Relaxed structures: In3Al5N6P2

One point defect at a time was put into In3Al5N6P2: Al vacancy (site 1 of 5); Al-on-In antisite (site 2 of 3); In interstitial. The perfect cell has 64 atoms. Its lattice was held, and the atoms relaxed.

In3Al5N6P2 (P3m1), relaxed in r2SCAN+D3(BJ):
{"group": "P3m1", "cell": {"a": 3.425, "c": 22.77}, "sites": [["Al", "1a", 0, 0, 0.1191], ["Al", "1a", 0, 0, 0.6055], ["Al", "1b", "1/3", "2/3", 0.2686], ["Al", "1b", "1/3", "2/3", 0.5025], ["Al", "1b", "1/3", "2/3", 0.7562], ["In", "1a", 0, 0, 0.3845], ["In", "1a", 0, 0, 0.8726], ["In", "1b", "1/3", "2/3", 0.001], ["N", "1a", 0, 0, 0.481], ["N", "1a", 0, 0, 0.9668], ["N", "1b", "1/3", "2/3", 0.0975], ["N", "1b", "1/3", "2/3", 0.3508], ["N", "1b", "1/3", "2/3", 0.5845], ["N", "1b", "1/3", "2/3", 0.8379], ["P", "1a", 0, 0, 0.2224], ["P", "1a", 0, 0, 0.709]]}

A neutral Al vacancy (site 1 of 5) in In3Al5N6P2 (P3m1), 64-atom cell, relaxed in r2SCAN (doubtful: the result may have an error that comes from the set-up or the analysis):
{"group": "P3m1", "cell": {"a": 6.881, "c": 22.825}, "sites": [["Al", "1a", 0, 0, 0.3951], ["Al", "1c", "2/3", "1/3", 0.2429], ["Al", "1c", "2/3", "1/3", 0.4977], ["Al", "1c", "2/3", "1/3", 0.7303], ["Al", "3d", 0.0001, 0.5001, 0.3947], ["Al", "3d", 0.0072, 0.5036, 0.8837], ["Al", "3d", 0.1582, 0.3165, 0.7306], ["Al", "3d", 0.1663, 0.3326, 0.2426], ["Al", "3d", 0.167, 0.3341, 0.4975], ["In", "1a", 0, 0, 0.125], ["In", "1a", 0, 0, 0.6141], ["In", "1c", "2/3", "1/3", 0.9987], ["In", "3d", 0.0009, 0.5004, 0.6158], ["In", "3d", 0.1666, 0.3332, 0.9962], ["In", "3d", 0.5001, 0.0002, 0.126], ["N", "1a", 0, 0, 0.0321], ["N", "1a", 0, 0, 0.5181], ["N", "1c", "2/3", "1/3", 0.1624], ["N", "1c", "2/3", "1/3", 0.4157], ["N", "1c", "2/3", "1/3", 0.6481], ["N", "1c", "2/3", "1/3", 0.9026], ["N", "3d", 0, 0.5, 0.0336], ["N", "3d", 0.0002, 0.5001, 0.519], ["N", "3d", 0.1656, 0.3313, 0.6481], ["N", "3d", 0.1662, 0.3325, 0.162], ["N", "3d", 0.1669, 0.3337, 0.4156], ["N", "3d", 0.1917, 0.3834, 0.9051], ["P", "1a", 0, 0, 0.2914], ["P", "1a", 0, 0, 0.7882], ["P", "3d", 0.0004, 0.5002, 0.2911], ["P", "3d", 0.0029, 0.5015, 0.777]]}

A neutral Al vacancy (site 1 of 5) in In3Al5N6P2 (P3m1), 64-atom cell, relaxed in PBEsol (doubtful: the result may have an error that comes from the set-up or the analysis):
{"group": "P3m1", "cell": {"a": 6.862, "c": 22.838}, "sites": [["Al", "1a", 0, 0, 0.3959], ["Al", "1c", "2/3", "1/3", 0.2423], ["Al", "1c", "2/3", "1/3", 0.4984], ["Al", "1c", "2/3", "1/3", 0.7301], ["Al", "3d", 0.0001, 0.5, 0.3954], ["Al", "3d", 0.0064, 0.5032, 0.8842], ["Al", "3d", 0.1559, 0.3117, 0.7308], ["Al", "3d", 0.1663, 0.3325, 0.2421], ["Al", "3d", 0.1672, 0.3345, 0.498], ["In", "1a", 0, 0, 0.1242], ["In", "1a", 0, 0, 0.6133], ["In", "1c", "2/3", "1/3", 0.9985], ["In", "3d", 0.0014, 0.5007, 0.6159], ["In", "3d", 0.1664, 0.3328, 0.9956], ["In", "3d", 0.5001, 0.0001, 0.1252], ["N", "1a", 0, 0, 0.0317], ["N", "1a", 0, 0, 0.5177], ["N", "1c", "2/3", "1/3", 0.1617], ["N", "1c", "2/3", "1/3", 0.4159], ["N", "1c", "2/3", "1/3", 0.6477], ["N", "1c", "2/3", "1/3", 0.9025], ["N", "3d", 0.0003, 0.5002, 0.5191], ["N", "3d", 0.0005, 0.5002, 0.0331], ["N", "3d", 0.1651, 0.3301, 0.6482], ["N", "3d", 0.1662, 0.3325, 0.1613], ["N", "3d", 0.167, 0.3339, 0.4157], ["N", "3d", 0.1897, 0.3795, 0.9045], ["P", "1a", 0, 0, 0.292], ["P", "1a", 0, 0, 0.7921], ["P", "3d", 0.0005, 0.5002, 0.2916], ["P", "3d", 0.004, 0.502, 0.7774]]}

A neutral Al vacancy (site 1 of 5) in In3Al5N6P2 (P3m1), 64-atom cell, relaxed in r2SCAN+D3(BJ) (doubtful: the result may have an error that comes from the set-up or the analysis):
{"group": "P3m1", "cell": {"a": 6.85, "c": 22.77}, "sites": [["Al", "1a", 0, 0, 0.3952], ["Al", "1c", "2/3", "1/3", 0.2429], ["Al", "1c", "2/3", "1/3", 0.4979], ["Al", "1c", "2/3", "1/3", 0.7302], ["Al", "3d", 0.0001, 0.5, 0.3948], ["Al", "3d", 0.0067, 0.5033, 0.8836], ["Al", "3d", 0.1574, 0.3148, 0.7309], ["Al", "3d", 0.1663, 0.3327, 0.2426], ["Al", "3d", 0.1671, 0.3342, 0.4976], ["In", "1a", 0, 0, 0.1249], ["In", "1a", 0, 0, 0.6138], ["In", "1c", "2/3", "1/3", 0.9985], ["In", "3d", 0.0012, 0.5006, 0.6158], ["In", "3d", 0.1664, 0.3327, 0.9958], ["In", "3d", 0.5001, 0.0001, 0.1258], ["N", "1a", 0, 0, 0.0321], ["N", "1a", 0, 0, 0.5179], ["N", "1c", "2/3", "1/3", 0.1624], ["N", "1c", "2/3", "1/3", 0.4158], ["N", "1c", "2/3", "1/3", 0.648], ["N", "1c", "2/3", "1/3", 0.9024], ["N", "3d", 0.0003, 0.5001, 0.5191], ["N", "3d", 0.0003, 0.5002, 0.0335], ["N", "3d", 0.1654, 0.3307, 0.6484], ["N", "3d", 0.1663, 0.3325, 0.162], ["N", "3d", 0.1669, 0.3338, 0.4156], ["N", "3d", 0.1906, 0.3812, 0.9046], ["P", "1a", 0, 0, 0.2917], ["P", "1a", 0, 0, 0.7897], ["P", "3d", 0.0004, 0.5002, 0.2914], ["P", "3d", 0.003, 0.5015, 0.7771]]}

A neutral Al-on-In antisite (site 2 of 3) in In3Al5N6P2 (P3m1), 64-atom cell, relaxed in r2SCAN:
{"group": "P3m1", "cell": {"a": 6.881, "c": 22.825}, "sites": [["Al", "1a", 0, 0, 0.1281], ["Al", "1a", 0, 0, 0.3943], ["Al", "1a", 0, 0, 0.8824], ["Al", "1c", "2/3", "1/3", 0.2432], ["Al", "1c", "2/3", "1/3", 0.4961], ["Al", "1c", "2/3", "1/3", 0.7326], ["Al", "3d", 0.0011, 0.5006, 0.3919], ["Al", "3d", 0.1618, 0.3237, 0.2404], ["Al", "3d", 0.1668, 0.3336, 0.7321], ["Al", "3d", 0.1672, 0.3345, 0.4966], ["Al", "3d", 0.5001, 0.0002, 0.8832], ["In", "1a", 0, 0, 0.6153], ["In", "1c", "2/3", "1/3", 0.0005], ["In", "3d", 0.0002, 0.5001, 0.128], ["In", "3d", 0.1635, 0.3271, 0.0026], ["In", "3d", 0.5002, 0.0004, 0.6155], ["N", "1a", 0, 0, 0.0439], ["N", "1a", 0, 0, 0.518], ["N", "1c", "2/3", "1/3", 0.1616], ["N", "1c", "2/3", "1/3", 0.4134], ["N", "1c", "2/3", "1/3", 0.6501], ["N", "1c", "2/3", "1/3", 0.9041], ["N", "3d", 0.0003, 0.5002, 0.0339], ["N", "3d", 0.1518, 0.3036, 0.1579], ["N", "3d", 0.1655, 0.3311, 0.9053], ["N", "3d", 0.1667, 0.3333, 0.6496], ["N", "3d", 0.1672, 0.3343, 0.4142], ["N", "3d", 0.5001, 0.0002, 0.5185], ["P", "1a", 0, 0, 0.2913], ["P", "1a", 0, 0, 0.7784], ["P", "3d", 0.0006, 0.5003, 0.7789], ["P", "3d", 0.005, 0.5025, 0.2871]]}

A neutral Al-on-In antisite (site 2 of 3) in In3Al5N6P2 (P3m1), 64-atom cell, relaxed in PBEsol:
{"group": "P3m1", "cell": {"a": 6.862, "c": 22.838}, "sites": [["Al", "1a", 0, 0, 0.1275], ["Al", "1a", 0, 0, 0.395], ["Al", "1a", 0, 0, 0.8828], ["Al", "1c", "2/3", "1/3", 0.2431], ["Al", "1c", "2/3", "1/3", 0.4964], ["Al", "1c", "2/3", "1/3", 0.7323], ["Al", "3d", 0.0011, 0.5005, 0.3924], ["Al", "3d", 0.1617, 0.3234, 0.24], ["Al", "3d", 0.1669, 0.3337, 0.7317], ["Al", "3d", 0.1673, 0.3345, 0.4969], ["Al", "3d", 0.5, 0.0001, 0.8837], ["In", "1a", 0, 0, 0.6149], ["In", "1c", "2/3", "1/3", 0.0004], ["In", "3d", 0.0002, 0.5001, 0.1277], ["In", "3d", 0.1636, 0.3272, 0.0024], ["In", "3d", 0.5003, 0.0005, 0.6151], ["N", "1a", 0, 0, 0.0434], ["N", "1a", 0, 0, 0.5179], ["N", "1c", "2/3", "1/3", 0.1613], ["N", "1c", "2/3", "1/3", 0.4135], ["N", "1c", "2/3", "1/3", 0.6497], ["N", "1c", "2/3", "1/3", 0.9043], ["N", "3d", 0.0003, 0.5002, 0.0338], ["N", "3d", 0.1521, 0.3042, 0.1573], ["N", "3d", 0.1656, 0.3312, 0.9055], ["N", "3d", 0.1667, 0.3333, 0.6492], ["N", "3d", 0.1672, 0.3343, 0.4143], ["N", "3d", 0.5001, 0.0003, 0.5184], ["P", "1a", 0, 0, 0.2918], ["P", "1a", 0, 0, 0.7789], ["P", "3d", 0.0007, 0.5003, 0.7795], ["P", "3d", 0.0058, 0.5029, 0.2876]]}

A neutral Al-on-In antisite (site 2 of 3) in In3Al5N6P2 (P3m1), 64-atom cell, relaxed in r2SCAN+D3(BJ):
{"group": "P3m1", "cell": {"a": 6.85, "c": 22.77}, "sites": [["Al", "1a", 0, 0, 0.1281], ["Al", "1a", 0, 0, 0.3944], ["Al", "1a", 0, 0, 0.8823], ["Al", "1c", "2/3", "1/3", 0.2432], ["Al", "1c", "2/3", "1/3", 0.4961], ["Al", "1c", "2/3", "1/3", 0.7326], ["Al", "3d", 0.0011, 0.5005, 0.3919], ["Al", "3d", 0.1618, 0.3236, 0.2404], ["Al", "3d", 0.1668, 0.3337, 0.732], ["Al", "3d", 0.1673, 0.3345, 0.4966], ["Al", "3d", 0.5001, 0.0001, 0.8832], ["In", "1a", 0, 0, 0.6151], ["In", "1c", "2/3", "1/3", 0.0003], ["In", "3d", 0.0003, 0.5002, 0.128], ["In", "3d", 0.1635, 0.3269, 0.0024], ["In", "3d", 0.5002, 0.0005, 0.6153], ["N", "1a", 0, 0, 0.044], ["N", "1a", 0, 0, 0.5179], ["N", "1c", "2/3", "1/3", 0.1617], ["N", "1c", "2/3", "1/3", 0.4134], ["N", "1c", "2/3", "1/3", 0.6501], ["N", "1c", "2/3", "1/3", 0.904], ["N", "3d", 0.0004, 0.5002, 0.0339], ["N", "3d", 0.1518, 0.3036, 0.1579], ["N", "3d", 0.1656, 0.3311, 0.9053], ["N", "3d", 0.1667, 0.3333, 0.6496], ["N", "3d", 0.1672, 0.3344, 0.4142], ["N", "3d", 0.5001, 0.0002, 0.5184], ["P", "1a", 0, 0, 0.2915], ["P", "1a", 0, 0, 0.7785], ["P", "3d", 0.0006, 0.5003, 0.7791], ["P", "3d", 0.0052, 0.5026, 0.2873]]}

A neutral In interstitial in In3Al5N6P2 (P3m1), 64-atom cell, relaxed in r2SCAN:
65
Lattice="6.8809 0 0 -3.4405 -5.959 0 0 0 -22.825" pbc="T T T"
In 1.717 -4.974 -22.757
In -1.679 -4.977 -22.745
In 0.006 -1.989 -22.671
In 3.457 -1.954 -22.745
N -1.713 -4.972 -20.563
N 1.718 -4.973 -20.571
N 3.444 -1.986 -20.563
N 0 -1.993 -20.517
Al 3.44 -5.957 -20.084
Al -1.725 -2.988 -20.073
Al 1.727 -2.99 -20.084
Al 3.443 -0.004 -20.089
P 3.416 -5.955 -17.755
P 1.716 -3.012 -17.755
P 3.419 -0.018 -17.765
P 5.131 -3.003 -17.738
Al -0.009 -1.997 -16.789
Al -1.732 -4.997 -16.738
Al 1.683 -4.994 -16.734
Al 3.413 -1.99 -16.738
N -1.736 -5.004 -14.86
N 1.671 -5 -14.856
N -0.01 -1.998 -14.921
N 3.405 -1.99 -14.86
In 1.681 -3.002 -14.184
In 5.153 -2.99 -14.235
In 6.848 -0.032 -14.184
In 3.406 -0.026 -14.092
N 5.146 -2.994 -12.062
N 1.674 -3.021 -11.984
N 6.827 -0.028 -11.984
N 3.391 -0.034 -11.797
Al -1.865 -4.909 -11.565
Al 3.423 -2.15 -11.565
Al 1.752 -4.953 -11.531
Al -0.051 -2.022 -11.501
Al 3.389 -0.036 -9.767
N 1.682 -4.994 -9.653
N -1.886 -4.87 -9.735
N 3.446 -2.187 -9.735
N -0.06 -2.027 -9.613
Al 3.373 -5.956 -9.18
Al 1.694 -3.048 -9.18
Al 5.097 -3.022 -9.156
In 2.336 -0.644 -7.602
P -3.404 -5.936 -6.66
P -1.726 -2.989 -6.686
P 1.764 -2.968 -6.66
P 0.247 -5.822 -5.812
Al -0.018 -2.003 -5.553
Al -1.731 -4.851 -5.357
Al 3.54 -2.062 -5.357
Al 2.08 -4.764 -5.272
N 0.011 -1.986 -3.685
N -1.768 -4.92 -3.523
N 1.868 -4.887 -3.456
N 3.461 -2.06 -3.523
In 0.05 -5.936 -2.94
In -1.675 -2.96 -2.737
In 1.71 -2.92 -2.722
In 0.052 -0.048 -2.722
N 0.018 -5.955 -0.763
N -1.699 -2.973 -0.625
N 1.721 -2.961 -0.61
N 0.022 -0.017 -0.61

A neutral In interstitial in In3Al5N6P2 (P3m1), 64-atom cell, relaxed in PBEsol:
65
Lattice="6.8622 0 0 -3.4311 -5.9429 0 0 0 -22.8378" pbc="T T T"
In -1.679 -4.966 -22.76
In 1.705 -4.965 -22.776
In 3.443 -1.951 -22.76
In -0.005 -1.99 -22.683
N -1.71 -4.959 -20.581
N 1.711 -4.961 -20.592
N 3.433 -1.982 -20.581
N -0.004 -1.989 -20.531
Al 3.429 -5.942 -20.12
Al 1.72 -2.983 -20.12
Al 5.139 -2.982 -20.103
Al 3.433 -0.005 -20.124
P 3.406 -5.935 -17.786
P 1.715 -3.006 -17.786
P 5.115 -2.996 -17.765
P 3.411 -0.018 -17.795
Al -0.006 -1.99 -16.799
Al -1.725 -4.984 -16.741
Al 1.678 -4.98 -16.735
Al 3.404 -1.983 -16.741
N -1.728 -4.989 -14.86
N 1.669 -4.985 -14.855
N -0.007 -1.991 -14.929
N 3.398 -1.982 -14.86
In -1.72 -2.98 -14.231
In 1.678 -2.991 -14.179
In 6.832 -0.031 -14.179
In 3.401 -0.024 -14.085
N 5.14 -2.981 -12.064
N 1.672 -3.006 -11.986
N 6.816 -0.03 -11.986
N 3.388 -0.031 -11.808
Al -1.847 -4.899 -11.579
Al 3.417 -2.13 -11.579
Al 1.75 -4.938 -11.54
Al -0.044 -2.012 -11.512
Al 3.387 -0.031 -9.754
N 1.683 -4.977 -9.655
N -1.856 -4.869 -9.736
N 3.438 -2.154 -9.736
N -0.053 -2.018 -9.618
Al 1.69 -3.03 -9.186
Al 5.093 -3.008 -9.167
Al 6.804 -0.002 -9.186
In 2.325 -0.644 -7.576
P -3.411 -5.927 -6.678
P 1.744 -2.971 -6.678
P 5.132 -2.986 -6.712
P 0.288 -5.782 -5.809
Al -0.031 -2.005 -5.554
Al -1.73 -4.841 -5.366
Al 3.525 -2.058 -5.366
Al 2.133 -4.717 -5.227
N -0.003 -1.988 -3.678
N -1.775 -4.921 -3.524
N 3.433 -2.058 -3.524
N 1.848 -4.882 -3.417
In 0.039 -5.927 -2.942
In -1.688 -2.962 -2.744
In 1.691 -2.912 -2.711
In 0.045 -0.06 -2.711
N 3.441 0 -0.767
N -1.703 -2.97 -0.633
N 1.709 -2.955 -0.603
N 0.017 -0.023 -0.603

A neutral In interstitial in In3Al5N6P2 (P3m1), 64-atom cell, relaxed in r2SCAN+D3(BJ):
65
Lattice="6.8505 0 0 -3.4252 -5.9327 0 0 0 -22.7696" pbc="T T T"
In -1.671 -4.956 -22.687
In 1.708 -4.953 -22.701
In 3.441 -1.945 -22.687
In 0.004 -1.981 -22.611
N -1.706 -4.95 -20.511
N 1.71 -4.952 -20.521
N -0.001 -1.984 -20.463
N 3.428 -1.977 -20.511
Al 3.424 -5.931 -20.036
Al -1.718 -2.976 -20.022
Al 1.719 -2.977 -20.036
Al 3.428 -0.005 -20.041
P 3.4 -5.929 -17.716
P 1.709 -2.999 -17.716
P 5.108 -2.99 -17.697
P 3.403 -0.019 -17.726
Al -1.724 -4.976 -16.696
Al 1.674 -4.972 -16.692
Al -0.008 -1.988 -16.75
Al 3.397 -1.98 -16.696
N -0.009 -1.989 -14.888
N -1.727 -4.982 -14.824
N 1.662 -4.979 -14.82
N 3.39 -1.98 -14.824
In 5.131 -2.976 -14.198
In 1.674 -2.988 -14.146
In 3.391 -0.025 -14.051
In 6.817 -0.032 -14.146
N 1.665 -3.006 -11.954
N 5.126 -2.979 -12.03
N 6.797 -0.03 -11.954
N 3.377 -0.034 -11.766
Al -1.855 -4.888 -11.537
Al 1.745 -4.931 -11.502
Al 3.407 -2.138 -11.537
Al -0.049 -2.012 -11.472
N -1.872 -4.851 -9.709
N 3.431 -2.171 -9.709
Al 3.374 -0.036 -9.734
N 1.674 -4.972 -9.628
N -0.059 -2.018 -9.587
Al 3.359 -5.931 -9.156
Al 1.686 -3.033 -9.156
Al 5.077 -3.008 -9.133
In 2.326 -0.641 -7.578
P -3.393 -5.909 -6.652
P -1.719 -2.976 -6.68
P 1.754 -2.959 -6.652
P 0.257 -5.79 -5.8
Al -0.019 -1.995 -5.545
Al -1.724 -4.828 -5.35
Al 2.085 -4.735 -5.251
Al 3.525 -2.054 -5.35
N 0.008 -1.979 -3.682
N -1.764 -4.901 -3.52
N 3.442 -2.052 -3.52
N 1.859 -4.865 -3.442
In 0.049 -5.911 -2.937
In -1.67 -2.948 -2.732
In 1.699 -2.905 -2.712
In 0.052 -0.052 -2.712
N 0.016 -5.929 -0.766
N -1.693 -2.961 -0.626
N 1.712 -2.948 -0.608
N 0.021 -0.018 -0.608
